Relaxed structures: In3GaAs4

One point defect at a time was put into In3GaAs4: Ga vacancy; In-on-Ga antisite. The perfect cell has 32 atoms. Its lattice was held, and the atoms relaxed.

In3GaAs4 (I-42m), relaxed in r2SCAN-L (VASP):
{"group": "I-42m", "cell": {"a": 6.02, "c": 12.031}, "sites": [["As", "8i", 0.237, 0.237, 0.8801], ["Ga", "2a", 0, 0, 0], ["In", "2b", 0, 0, 0.5], ["In", "4d", 0, 0.5, 0.25]]}

A neutral Ga vacancy in In3GaAs4 (I-42m), 32-atom cell, relaxed in r2SCAN (VASP):
{"group": "I-4m2", "cell": {"a": 8.485, "c": 23.962}, "sites": [["As", "8i", 0, 0.219, 0.9464], ["As", "8i", 0, 0.2392, 0.4403], ["As", "8i", 0, 0.2618, 0.1895], ["As", "8i", 0, 0.2643, 0.6886], ["Ga", "2b", 0, 0, 0.5], ["Ga", "2c", 0, 0.5, 0.25], ["Ga", "2d", 0, 0.5, 0.75], ["In", "4e", 0, 0, 0.2509], ["In", "4f", 0, 0.5, 0.5035], ["In", "16j", 0.2423, 0.2484, 0.878]]}

A neutral Ga vacancy in In3GaAs4 (I-42m), 32-atom cell, relaxed in PBEsol (GPAW):
{"group": "I-4m2", "cell": {"a": 8.458, "c": 23.903}, "sites": [["As", "8i", 0, 0.2103, 0.949], ["As", "8i", 0, 0.2418, 0.4403], ["As", "8i", 0, 0.2595, 0.1893], ["As", "8i", 0, 0.2641, 0.6873], ["Ga", "2b", 0, 0, 0.5], ["Ga", "2c", 0, 0.5, 0.25], ["Ga", "2d", 0, 0.5, 0.75], ["In", "4e", 0, 0, 0.252], ["In", "4f", 0, 0.5, 0.505], ["In", "16j", 0.2396, 0.2474, 0.8789]]}

A neutral Ga vacancy in In3GaAs4 (I-42m), 32-atom cell, relaxed in r2SCAN-L (VASP):
{"group": "I-4m2", "cell": {"a": 8.514, "c": 24.061}, "sites": [["As", "8i", 0, 0.2184, 0.9467], ["As", "8i", 0, 0.2391, 0.4402], ["As", "8i", 0, 0.2617, 0.1897], ["As", "8i", 0, 0.2647, 0.6886], ["Ga", "2b", 0, 0, 0.5], ["Ga", "2c", 0, 0.5, 0.25], ["Ga", "2d", 0, 0.5, 0.75], ["In", "4e", 0, 0, 0.2513], ["In", "4f", 0, 0.5, 0.5033], ["In", "16j", 0.2418, 0.2482, 0.8779]]}

A neutral In-on-Ga antisite in In3GaAs4 (I-42m), 32-atom cell, relaxed in r2SCAN (VASP):
{"group": "I-4m2", "cell": {"a": 8.485, "c": 23.962}, "sites": [["As", "8i", 0, 0.237, 0.4403], ["As", "8i", 0, 0.2489, 0.936], ["As", "8i", 0, 0.2596, 0.692], ["As", "8i", 0, 0.265, 0.1893], ["Ga", "2b", 0, 0, 0.5], ["Ga", "2c", 0, 0.5, 0.25], ["Ga", "2d", 0, 0.5, 0.75], ["In", "2a", 0, 0, 0], ["In", "4e", 0, 0, 0.2473], ["In", "4f", 0, 0.5, 0.5002], ["In", "16j", 0.2464, 0.2468, 0.3738]]}

A neutral In-on-Ga antisite in In3GaAs4 (I-42m), 32-atom cell, relaxed in PBEsol (GPAW):
{"group": "I-4m2", "cell": {"a": 8.458, "c": 23.903}, "sites": [["As", "8i", 0, 0.2384, 0.4401], ["As", "8i", 0, 0.249, 0.9361], ["As", "8i", 0, 0.2584, 0.6917], ["As", "8i", 0, 0.2636, 0.1891], ["Ga", "2b", 0, 0, 0.5], ["Ga", "2c", 0, 0.5, 0.25], ["Ga", "2d", 0, 0.5, 0.75], ["In", "2a", 0, 0, 0], ["In", "4e", 0, 0, 0.2474], ["In", "4f", 0, 0.5, 0.5001], ["In", "16j", 0.2466, 0.247, 0.3739]]}

A neutral In-on-Ga antisite in In3GaAs4 (I-42m), 32-atom cell, relaxed in r2SCAN-L (VASP):
{"group": "I-4m2", "cell": {"a": 8.514, "c": 24.061}, "sites": [["As", "8i", 0, 0.2369, 0.4403], ["As", "8i", 0, 0.2489, 0.936], ["As", "8i", 0, 0.2599, 0.692], ["As", "8i", 0, 0.265, 0.1894], ["Ga", "2b", 0, 0, 0.5], ["Ga", "2c", 0, 0.5, 0.25], ["Ga", "2d", 0, 0.5, 0.75], ["In", "2a", 0, 0, 0], ["In", "4e", 0, 0, 0.2475], ["In", "4f", 0, 0.5, 0.5002], ["In", "16j", 0.2466, 0.2469, 0.3737]]}
